Relaxed structures: In2Ga5Sb7

The amount of Te in In2Ga5Sb7 was varied, by putting it in place of one Sb atom (site 1 of 7) in cells of 28 and 14 atoms. In each cell the atoms and the lattice relaxed.

In2Ga5Sb7 (Cm), relaxed in PBEsol (our DFT code):
{"group": "Cm", "cell": {"a": 14.587, "b": 4.403, "c": 13.236, "beta": 95.76}, "sites": [["Ga", "2a", 0.0699, 0.5, 0.2965], ["Ga", "2a", 0.1418, 0, 0.5715], ["Ga", "2a", 0.2161, 0.5, 0.8466], ["Ga", "2a", 0.3557, 0.5, 0.4339], ["Ga", "2a", 0.4286, 0, 0.7091], ["In", "2a", 0.0028, 0, 0.9968], ["In", "2a", 0.2842, 0, 0.1448], ["Sb", "2a", 0.0323, 0, 0.3982], ["Sb", "2a", 0.1056, 0.5, 0.6745], ["Sb", "2a", 0.186, 0, 0.951], ["Sb", "2a", 0.2452, 0.5, 0.2627], ["Sb", "2a", 0.3191, 0, 0.5363], ["Sb", "2a", 0.3912, 0.5, 0.8105], ["Sb", "2a", 0.4716, 0, 0.1178]]}

In2Ga5Sb7 (Cm), relaxed in N12 (VASP):
{"group": "Cm", "cell": {"a": 14.607, "b": 4.408, "c": 13.252, "beta": 95.77}, "sites": [["Ga", "2a", 0.0697, 0.5, 0.2961], ["Ga", "2a", 0.1419, 0, 0.5714], ["Ga", "2a", 0.2163, 0.5, 0.8469], ["Ga", "2a", 0.3556, 0.5, 0.4337], ["Ga", "2a", 0.4287, 0, 0.7091], ["In", "2a", 0.0029, 0, 0.9969], ["In", "2a", 0.2842, 0, 0.145], ["Sb", "2a", 0.0323, 0, 0.3981], ["Sb", "2a", 0.1058, 0.5, 0.6746], ["Sb", "2a", 0.1858, 0, 0.9512], ["Sb", "2a", 0.245, 0.5, 0.2625], ["Sb", "2a", 0.3193, 0, 0.5363], ["Sb", "2a", 0.3913, 0.5, 0.8107], ["Sb", "2a", 0.4713, 0, 0.1175]]}

In2Ga5Sb7 (Cm), relaxed in r2SCAN+SOC (our DFT code):
{"group": "Cm", "cell": {"a": 14.645, "b": 4.421, "c": 13.299, "beta": 95.79}, "sites": [["Ga", "2a", 0.07, 0.5, 0.2964], ["Ga", "2a", 0.1416, 0, 0.5714], ["Ga", "2a", 0.2161, 0.5, 0.8466], ["Ga", "2a", 0.3556, 0.5, 0.4339], ["Ga", "2a", 0.4284, 0, 0.709], ["In", "2a", 0.0029, 0, 0.9968], ["In", "2a", 0.2843, 0, 0.145], ["Sb", "2a", 0.0322, 0, 0.3981], ["Sb", "2a", 0.1056, 0.5, 0.6745], ["Sb", "2a", 0.186, 0, 0.9509], ["Sb", "2a", 0.2451, 0.5, 0.2627], ["Sb", "2a", 0.3191, 0, 0.5363], ["Sb", "2a", 0.3912, 0.5, 0.8105], ["Sb", "2a", 0.4717, 0, 0.1178]]}

In2Ga5Sb7 (Cm), relaxed in HSE06 (our DFT code):
{"group": "Cm", "cell": {"a": 14.647, "b": 4.422, "c": 13.295, "beta": 95.78}, "sites": [["Ga", "2a", 0.07, 0.5, 0.2959], ["Ga", "2a", 0.1416, 0, 0.5715], ["Ga", "2a", 0.216, 0.5, 0.8471], ["Ga", "2a", 0.3556, 0.5, 0.4337], ["Ga", "2a", 0.4284, 0, 0.7092], ["In", "2a", 0.0028, 0, 0.997], ["In", "2a", 0.2844, 0, 0.145], ["Sb", "2a", 0.0324, 0, 0.3978], ["Sb", "2a", 0.1057, 0.5, 0.6747], ["Sb", "2a", 0.1858, 0, 0.9515], ["Sb", "2a", 0.2453, 0.5, 0.2621], ["Sb", "2a", 0.3192, 0, 0.5362], ["Sb", "2a", 0.3913, 0.5, 0.8109], ["Sb", "2a", 0.4714, 0, 0.1173]]}

In2Ga5Sb7 (Cm), relaxed in LDA (CP2K):
{"group": "Cm", "cell": {"a": 14.459, "b": 4.365, "c": 13.121, "beta": 95.75}, "sites": [["Ga", "2a", 0.07, 0.5, 0.2964], ["Ga", "2a", 0.1418, 0, 0.5715], ["Ga", "2a", 0.2159, 0.5, 0.8466], ["Ga", "2a", 0.3558, 0.5, 0.4339], ["Ga", "2a", 0.4285, 0, 0.7092], ["In", "2a", 0.0027, 0, 0.9968], ["In", "2a", 0.2842, 0, 0.1448], ["Sb", "2a", 0.0324, 0, 0.3981], ["Sb", "2a", 0.1056, 0.5, 0.6744], ["Sb", "2a", 0.1858, 0, 0.951], ["Sb", "2a", 0.2452, 0.5, 0.2626], ["Sb", "2a", 0.3193, 0, 0.5363], ["Sb", "2a", 0.3911, 0.5, 0.8106], ["Sb", "2a", 0.4716, 0, 0.1177]]}

Te substituting for Sb (site 1 of 7) in In2Ga5Sb7 (Cm), 7.14% Te, relaxed in r2SCAN (our DFT code):
28
Lattice="7.339 2.2278 0.0033 -0.002 8.9178 0.0163 -1.3348 -4.4343 13.2665" pbc="T T T"
In 0.04 4.441 0.029
In 7.31 2.237 0.068
Sb 4.552 2.234 0.631
Te 4.53 6.693 0.657
Ga 3.945 4.381 2.084
Ga 3.963 8.998 2.102
Sb 1.348 0.004 2.533
Sb 1.323 4.473 2.55
Ga 0.667 2.227 3.878
Ga 0.67 6.704 3.898
Sb 5.359 4.474 4.344
Sb 5.369 8.926 4.365
Ga 4.678 2.24 5.688
Ga 4.682 6.695 5.706
Sb 2.035 2.245 6.167
Sb 2.039 6.702 6.183
Ga 1.355 0.014 7.502
Ga 1.363 4.468 7.516
Sb 6.056 2.247 7.987
Sb 6.064 6.701 8.001
Ga 5.372 0.014 9.306
Ga 5.381 4.47 9.331
Sb 2.759 -0.008 9.773
Sb 2.762 4.499 9.793
In 1.982 2.238 11.247
In 2.002 -2.212 11.34
Sb -0.786 -2.225 11.689
Sb -0.787 2.271 11.729

Te substituting for Sb (site 1 of 7) in In2Ga5Sb7 (Cm), 7.14% Te, relaxed in PBEsol (our DFT code):
28
Lattice="7.3087 2.2203 0.0055 0.0003 8.8803 0.0167 -1.3265 -4.4152 13.1927" pbc="T T T"
In 0.036 4.421 0.03
In 7.281 2.23 0.069
Sb 4.535 2.226 0.627
Te 4.513 6.666 0.656
Ga 3.93 4.369 2.071
Ga 3.952 8.957 2.09
Sb 1.343 0.003 2.519
Sb 1.318 4.456 2.536
Ga 0.669 2.218 3.854
Ga 0.671 6.676 3.879
Sb 5.343 4.459 4.32
Sb 5.352 8.889 4.345
Ga 4.658 2.233 5.651
Ga 4.666 6.668 5.676
Sb 2.03 2.237 6.135
Sb 2.037 6.674 6.155
Ga 1.351 0.016 7.462
Ga 1.361 4.449 7.478
Sb 6.033 2.241 7.94
Sb 6.044 6.675 7.959
Ga 5.351 0.017 9.251
Ga 5.362 4.453 9.28
Sb 2.749 -0.007 9.724
Sb 2.754 4.482 9.746
In 1.978 2.229 11.194
In 1.993 -2.201 11.28
Sb -0.783 -2.216 11.623
Sb -0.781 2.262 11.665

Te substituting for Sb (site 1 of 7) in In2Ga5Sb7 (Cm), 7.14% Te, relaxed in N12 (VASP):
28
Lattice="7.3195 2.2224 0.0034 0.0002 8.8887 0.0159 -1.3318 -4.4207 13.218" pbc="T T T"
In 0.042 4.426 0.026
In 7.288 2.232 0.064
Sb 4.542 2.228 0.624
Te 4.525 6.673 0.651
Ga 3.933 4.374 2.071
Ga 3.951 8.965 2.09
Sb 1.339 0.005 2.52
Sb 1.319 4.461 2.539
Ga 0.665 2.222 3.862
Ga 0.667 6.684 3.883
Sb 5.345 4.464 4.326
Sb 5.354 8.899 4.349
Ga 4.663 2.236 5.666
Ga 4.668 6.676 5.686
Sb 2.029 2.235 6.145
Sb 2.034 6.678 6.162
Ga 1.353 0.011 7.478
Ga 1.36 4.449 7.491
Sb 6.041 2.239 7.958
Sb 6.048 6.678 7.973
Ga 5.362 0.013 9.276
Ga 5.369 4.454 9.301
Sb 2.754 -0.008 9.742
Sb 2.757 4.484 9.76
In 1.977 2.232 11.207
In 1.999 -2.205 11.297
Sb -0.777 -2.22 11.65
Sb -0.78 2.264 11.689

Te substituting for Sb (site 1 of 7) in In2Ga5Sb7 (Cm), 7.14% Te, relaxed in r2SCAN+SOC (our DFT code):
28
Lattice="7.341 2.2279 0.0022 -0.0017 8.9169 0.0152 -1.3369 -4.4354 13.2662" pbc="T T T"
In 0.041 4.44 0.028
In 7.312 2.237 0.067
Sb 4.554 2.234 0.63
Te 4.533 6.692 0.655
Ga 3.946 4.381 2.083
Ga 3.964 8.998 2.1
Sb 1.348 0.004 2.532
Sb 1.324 4.472 2.549
Ga 0.666 2.226 3.878
Ga 0.67 6.703 3.897
Sb 5.36 4.473 4.342
Sb 5.371 8.925 4.363
Ga 4.678 2.239 5.686
Ga 4.683 6.694 5.704
Sb 2.035 2.244 6.167
Sb 2.039 6.7 6.182
Ga 1.354 0.013 7.502
Ga 1.362 4.467 7.515
Sb 6.057 2.247 7.986
Sb 6.065 6.7 7.998
Ga 5.372 0.013 9.305
Ga 5.381 4.47 9.33
Sb 2.758 -0.01 9.773
Sb 2.762 4.498 9.791
In 1.981 2.237 11.244
In 2 -2.213 11.34
Sb -0.787 -2.227 11.689
Sb -0.787 2.269 11.728

Te substituting for Sb (site 1 of 7) in In2Ga5Sb7 (Cm), 7.14% Te, relaxed in HSE06 (our DFT code):
28
Lattice="7.342 2.2428 -0.0178 0.0096 8.9393 -0.0156 -1.3644 -4.4941 13.2781" pbc="T T T"
In 7.318 2.259 0.044
In 0.049 4.466 0.009
Sb 4.564 2.234 0.604
Te 4.547 6.704 0.621
Ga 3.95 4.39 2.047
Ga 3.976 9.022 2.046
Sb 1.348 -0.012 2.525
Sb 1.327 4.467 2.526
Ga 0.663 2.22 3.862
Ga 0.676 6.708 3.867
Sb 5.354 4.466 4.314
Sb 5.372 8.931 4.313
Ga 4.67 2.232 5.667
Ga 4.678 6.7 5.665
Sb 2.023 2.223 6.159
Sb 2.034 6.693 6.16
Ga 1.339 -0.006 7.5
Ga 1.351 4.457 7.495
Sb 6.043 2.226 7.975
Sb 6.055 6.693 7.967
Ga 5.353 -0.008 9.299
Ga 5.366 4.462 9.3
Sb 2.736 -0.038 9.778
Sb 2.745 4.478 9.778
In 1.963 2.221 11.232
In 1.974 -2.244 11.336
Sb -0.81 -2.276 11.706
Sb -0.802 2.233 11.72

Te substituting for Sb (site 1 of 7) in In2Ga5Sb7 (Cm), 7.14% Te, relaxed in LDA (CP2K):
28
Lattice="7.2475 2.2012 0.0051 0.0005 8.8032 0.0152 -1.3156 -4.379 13.0816" pbc="T T T"
In 0.041 4.385 0.027
In 7.221 2.212 0.068
Sb 4.5 2.205 0.621
Te 4.479 6.607 0.648
Ga 3.896 4.327 2.053
Ga 3.92 8.878 2.07
Sb 1.332 0.004 2.497
Sb 1.306 4.417 2.514
Ga 0.661 2.199 3.821
Ga 0.664 6.619 3.845
Sb 5.296 4.418 4.283
Sb 5.306 8.811 4.306
Ga 4.617 2.212 5.605
Ga 4.625 6.609 5.625
Sb 2.01 2.216 6.083
Sb 2.018 6.615 6.1
Ga 1.339 0.014 7.4
Ga 1.348 4.409 7.415
Sb 5.983 2.219 7.873
Sb 5.991 6.616 7.889
Ga 5.306 0.016 9.176
Ga 5.317 4.412 9.199
Sb 2.726 -0.007 9.642
Sb 2.732 4.441 9.661
In 1.961 2.21 11.099
In 1.979 -2.183 11.186
Sb -0.773 -2.198 11.525
Sb -0.774 2.242 11.564

Te substituting for Sb (site 1 of 7) in In2Ga5Sb7 (Cm), 14.3% Te, relaxed in r2SCAN (our DFT code):
14
Lattice="-0.0004 -4.4917 0.0098 -7.3805 2.2452 -0.0118 1.3294 0.0292 -13.2862" pbc="T T T"
In -6.011 -2.211 -13.245
Te -1.497 0.02 -12.648
Ga -2.073 -2.225 -11.161
Sb -4.707 -2.235 -10.734
Ga -5.354 0.012 -9.392
Sb -0.626 -2.238 -8.921
Ga -1.335 0.009 -7.593
Sb -3.981 0.014 -7.103
Ga -4.683 -2.23 -5.783
Sb 0.06 0.013 -5.295
Ga -0.635 -2.231 -3.991
Sb -3.259 -2.225 -3.505
In -4.084 0.024 -2.037
Sb -6.868 0.003 -1.579

Te substituting for Sb (site 1 of 7) in In2Ga5Sb7 (Cm), 14.3% Te, relaxed in PBEsol (our DFT code):
14
Lattice="-0.0004 -4.4722 0.0112 -7.3486 2.2355 -0.0223 1.306 0.0336 -13.1962" pbc="T T T"
In -6.012 -2.196 -13.164
Te -1.511 0.024 -12.57
Ga -2.08 -2.211 -11.09
Sb -4.705 -2.223 -10.67
Ga -5.337 0.015 -9.336
Sb -0.629 -2.228 -8.863
Ga -1.339 0.011 -7.55
Sb -3.969 0.015 -7.055
Ga -4.666 -2.218 -5.744
Sb 0.055 0.015 -5.266
Ga -0.637 -2.218 -3.971
Sb -3.248 -2.213 -3.479
In -4.072 0.027 -2.02
Sb -6.846 0.003 -1.58

Te substituting for Sb (site 1 of 7) in In2Ga5Sb7 (Cm), 14.3% Te, relaxed in N12 (VASP):
14
Lattice="0.0003 -4.4746 0.009 -7.3618 2.2378 -0.0106 1.3274 0.0267 -13.2504" pbc="T T T"
In -5.994 -2.204 -13.212
Te -1.485 0.02 -12.619
Ga -2.067 -2.216 -11.133
Sb -4.696 -2.226 -10.707
Ga -5.338 0.013 -9.365
Sb -0.623 -2.231 -8.898
Ga -1.336 0.008 -7.576
Sb -3.973 0.012 -7.08
Ga -4.671 -2.223 -5.761
Sb 0.056 0.011 -5.284
Ga -0.632 -2.224 -3.976
Sb -3.249 -2.218 -3.491
In -4.072 0.022 -2.029
Sb -6.846 0.005 -1.573

Te substituting for Sb (site 1 of 7) in In2Ga5Sb7 (Cm), 14.3% Te, relaxed in r2SCAN+SOC (our DFT code):
14
Lattice="0.0059 -4.4959 -0.0089 -7.3849 2.2577 -0.0046 1.3257 -0.0278 -13.2811" pbc="T T T"
In -6.011 -2.273 -13.248
Te -1.5 -0.019 -12.652
Ga -2.072 -2.268 -11.168
Sb -4.708 -2.256 -10.741
Ga -5.357 -0.009 -9.391
Sb -0.624 -2.258 -8.927
Ga -1.336 -0.013 -7.588
Sb -3.984 -0.005 -7.103
Ga -4.681 -2.255 -5.793
Sb 0.059 -0.008 -5.289
Ga -0.635 -2.258 -3.995
Sb -3.26 -2.253 -3.514
In -4.089 -0.008 -2.041
Sb -6.872 0.006 -1.575

Te substituting for Sb (site 1 of 7) in In2Ga5Sb7 (Cm), 14.3% Te, relaxed in HSE06 (our DFT code):
14
Lattice="0.0059 -4.5163 -0.0092 -7.3755 2.2678 0.0089 1.3479 -0.0287 -13.2604" pbc="T T T"
In -5.971 -2.287 -13.218
Te -1.462 -0.022 -12.633
Ga -2.049 -2.279 -11.173
Sb -4.685 -2.266 -10.711
Ga -5.335 -0.01 -9.372
Sb -0.617 -2.268 -8.918
Ga -1.323 -0.013 -7.578
Sb -3.97 -0.005 -7.075
Ga -4.669 -2.265 -5.775
Sb 0.06 -0.009 -5.27
Ga -0.628 -2.269 -3.98
Sb -3.257 -2.26 -3.486
In -4.074 -0.005 -2.032
Sb -6.848 0.003 -1.548

Te substituting for Sb (site 1 of 7) in In2Ga5Sb7 (Cm), 14.3% Te, relaxed in LDA (CP2K):
14
Lattice="0.0035 -4.4558 -0.0003 -7.2747 2.2335 -0.0421 1.246 -0.0013 -13.0061" pbc="T T T"
In -5.99 -2.222 -13.007
Te -1.543 0.001 -12.396
Ga -2.1 -2.227 -10.939
Sb -4.702 -2.227 -10.537
Ga -5.309 0.001 -9.225
Sb -0.651 -2.231 -8.741
Ga -1.343 -0.004 -7.453
Sb -3.949 0.002 -6.967
Ga -4.631 -2.225 -5.691
Sb 0.038 0.002 -5.188
Ga -0.642 -2.226 -3.933
Sb -3.229 -2.22 -3.447
In -4.04 0.007 -2.009
Sb -6.787 0.007 -1.581
